Relaxed structures: InSe

In InSe, one In atom in 16 was replaced by Fe, Mo or Au. All runs used one cell of 32 atoms, in which the atoms and the lattice relaxed.

Fe substituting for In in InSe (P63/mmc), 1 in 16, spin-polarized, relaxed in r2SCAN+D3(BJ):
{"group": "P3m1", "cell": {"a": 8.025, "c": 16.901}, "sites": [["Fe", "1a", 0, 0, 0.1491], ["In", "1a", 0, 0, 0.3129], ["In", "1c", "2/3", "1/3", 0.6681], ["In", "1c", "2/3", "1/3", 0.8332], ["In", "3d", 0.0007, 0.5004, 0.3354], ["In", "3d", 0.1668, 0.3336, 0.6683], ["In", "3d", 0.167, 0.334, 0.8329], ["In", "3d", 0.5031, 0.0062, 0.1711], ["Se", "1a", 0, 0, 0.5937], ["Se", "1a", 0, 0, 0.9073], ["Se", "1c", "2/3", "1/3", 0.0919], ["Se", "1c", "2/3", "1/3", 0.4094], ["Se", "3d", 0.0002, 0.5001, 0.5932], ["Se", "3d", 0.0002, 0.5001, 0.9083], ["Se", "3d", 0.1609, 0.3218, 0.4032], ["Se", "3d", 0.1624, 0.3248, 0.0991]]}

Fe substituting for In in InSe (P63/mmc), 1 in 16, spin-polarized, relaxed in rVV10:
{"group": "P3m1", "cell": {"a": 8.2, "c": 16.819}, "sites": [["Fe", "1a", 0, 0, 0.1437], ["In", "1a", 0, 0, 0.3088], ["In", "1c", "2/3", "1/3", 0.6665], ["In", "1c", "2/3", "1/3", 0.8355], ["In", "3d", 0.003, 0.5015, 0.3383], ["In", "3d", 0.1669, 0.3339, 0.6665], ["In", "3d", 0.1672, 0.3345, 0.8347], ["In", "3d", 0.5026, 0.0052, 0.17], ["Se", "1a", 0, 0, 0.5904], ["Se", "1a", 0, 0, 0.9103], ["Se", "1c", "2/3", "1/3", 0.0896], ["Se", "1c", "2/3", "1/3", 0.4124], ["Se", "3d", 0.0001, 0.5001, 0.5897], ["Se", "3d", 0.0005, 0.5003, 0.9122], ["Se", "3d", 0.1596, 0.3192, 0.4064], ["Se", "3d", 0.1609, 0.3218, 0.0966]]}

Fe substituting for In in InSe (P63/mmc), 1 in 16, spin-polarized, relaxed in HSE06+D3(BJ):
{"group": "P3m1", "cell": {"a": 7.952, "c": 16.396}, "sites": [["Fe", "1a", 0, 0, 0.1476], ["In", "1a", 0, 0, 0.3172], ["In", "1c", "2/3", "1/3", 0.666], ["In", "1c", "2/3", "1/3", 0.8349], ["In", "3d", 0.1667, 0.3335, 0.6665], ["In", "3d", 0.167, 0.334, 0.8349], ["In", "3d", 0.5004, 0.0009, 0.3366], ["In", "3d", 0.5028, 0.0056, 0.1689], ["Se", "1a", 0, 0, 0.5896], ["Se", "1a", 0, 0, 0.9114], ["Se", "1c", "2/3", "1/3", 0.0881], ["Se", "1c", "2/3", "1/3", 0.414], ["Se", "3d", 0, 0.5, 0.9124], ["Se", "3d", 0.0007, 0.5003, 0.5891], ["Se", "3d", 0.1613, 0.3226, 0.4072], ["Se", "3d", 0.164, 0.3279, 0.0948]]}

Mo substituting for In in InSe (P63/mmc), 1 in 16, spin-polarized, relaxed in r2SCAN+D3(BJ):
{"group": "P3m1", "cell": {"a": 8.052, "c": 16.856}, "sites": [["In", "1a", 0, 0, 0.3093], ["In", "1c", "2/3", "1/3", 0.6677], ["In", "1c", "2/3", "1/3", 0.8333], ["In", "3d", 0.1668, 0.3336, 0.6684], ["In", "3d", 0.1673, 0.3345, 0.8336], ["In", "3d", 0.5, 0.0001, 0.3371], ["In", "3d", 0.5042, 0.0084, 0.173], ["Mo", "1a", 0, 0, 0.1424], ["Se", "1a", 0, 0, 0.5943], ["Se", "1a", 0, 0, 0.9078], ["Se", "1c", "2/3", "1/3", 0.0925], ["Se", "1c", "2/3", "1/3", 0.4114], ["Se", "3d", 0.0007, 0.5003, 0.5934], ["Se", "3d", 0.159, 0.318, 0.4024], ["Se", "3d", 0.1689, 0.3377, 0.0972], ["Se", "3d", 0.5002, 0.0004, 0.9086]]}

Mo substituting for In in InSe (P63/mmc), 1 in 16, spin-polarized, relaxed in rVV10:
{"group": "P3m1", "cell": {"a": 8.242, "c": 16.767}, "sites": [["In", "1a", 0, 0, 0.3057], ["In", "1c", "2/3", "1/3", 0.6655], ["In", "1c", "2/3", "1/3", 0.8352], ["In", "3d", 0.001, 0.5005, 0.3411], ["In", "3d", 0.1668, 0.3336, 0.6665], ["In", "3d", 0.1674, 0.3348, 0.8356], ["In", "3d", 0.5048, 0.0095, 0.1726], ["Mo", "1a", 0, 0, 0.1357], ["Se", "1a", 0, 0, 0.5908], ["Se", "1a", 0, 0, 0.9115], ["Se", "1c", "2/3", "1/3", 0.0896], ["Se", "1c", "2/3", "1/3", 0.4157], ["Se", "3d", 0.0008, 0.5004, 0.5898], ["Se", "3d", 0.1568, 0.3136, 0.405], ["Se", "3d", 0.1661, 0.3323, 0.0939], ["Se", "3d", 0.5003, 0.0006, 0.9124]]}

Au substituting for In in InSe (P63/mmc), 1 in 16, relaxed in r2SCAN+D3(BJ):
{"group": "P3m1", "cell": {"a": 8.11, "c": 16.596}, "sites": [["Au", "1a", 0, 0, 0.1609], ["In", "1a", 0, 0, 0.3207], ["In", "1c", "2/3", "1/3", 0.6667], ["In", "1c", "2/3", "1/3", 0.8355], ["In", "3d", 0.1667, 0.3335, 0.6675], ["In", "3d", 0.1667, 0.3335, 0.8353], ["In", "3d", 0.5009, 0.0018, 0.1657], ["In", "3d", 0.5029, 0.0057, 0.3317], ["Se", "1a", 0, 0, 0.593], ["Se", "1a", 0, 0, 0.9093], ["Se", "1c", "2/3", "1/3", 0.0912], ["Se", "1c", "2/3", "1/3", 0.411], ["Se", "3d", 0.0004, 0.5002, 0.91], ["Se", "3d", 0.0008, 0.5004, 0.5923], ["Se", "3d", 0.1629, 0.3258, 0.4014], ["Se", "3d", 0.1662, 0.3324, 0.1001]]}

Au substituting for In in InSe (P63/mmc), 1 in 16, relaxed in rVV10:
{"group": "P3m1", "cell": {"a": 8.276, "c": 16.623}, "sites": [["Au", "1a", 0, 0, 0.1606], ["In", "1a", 0, 0, 0.3232], ["In", "1c", "2/3", "1/3", 0.665], ["In", "1c", "2/3", "1/3", 0.8368], ["In", "3d", 0.0012, 0.5006, 0.1641], ["In", "3d", 0.1668, 0.3336, 0.8364], ["In", "3d", 0.1668, 0.3337, 0.666], ["In", "3d", 0.5016, 0.0032, 0.3331], ["Se", "1a", 0, 0, 0.5901], ["Se", "1a", 0, 0, 0.9118], ["Se", "1c", "2/3", "1/3", 0.0901], ["Se", "1c", "2/3", "1/3", 0.4123], ["Se", "3d", 0.0004, 0.5002, 0.9127], ["Se", "3d", 0.0008, 0.5004, 0.5891], ["Se", "3d", 0.1636, 0.3272, 0.4058], ["Se", "3d", 0.1658, 0.3316, 0.0962]]}

Au substituting for In in InSe (P63/mmc), 1 in 16, relaxed in HSE06+D3(BJ):
{"group": "P3m1", "cell": {"a": 8.034, "c": 16.154}, "sites": [["Au", "1a", 0, 0, 0.156], ["In", "1a", 0, 0, 0.3214], ["In", "1c", "2/3", "1/3", 0.6648], ["In", "1c", "2/3", "1/3", 0.8367], ["In", "3d", 0.1667, 0.3333, 0.6661], ["In", "3d", 0.1667, 0.3333, 0.8371], ["In", "3d", 0.5019, 0.0039, 0.1648], ["In", "3d", 0.5038, 0.0077, 0.3338], ["Se", "1a", 0, 0, 0.5892], ["Se", "1a", 0, 0, 0.9132], ["Se", "1c", "2/3", "1/3", 0.0871], ["Se", "1c", "2/3", "1/3", 0.4162], ["Se", "3d", 0.0002, 0.5001, 0.9136], ["Se", "3d", 0.0014, 0.5007, 0.5885], ["Se", "3d", 0.1622, 0.3244, 0.404], ["Se", "3d", 0.1674, 0.3347, 0.0973]]}
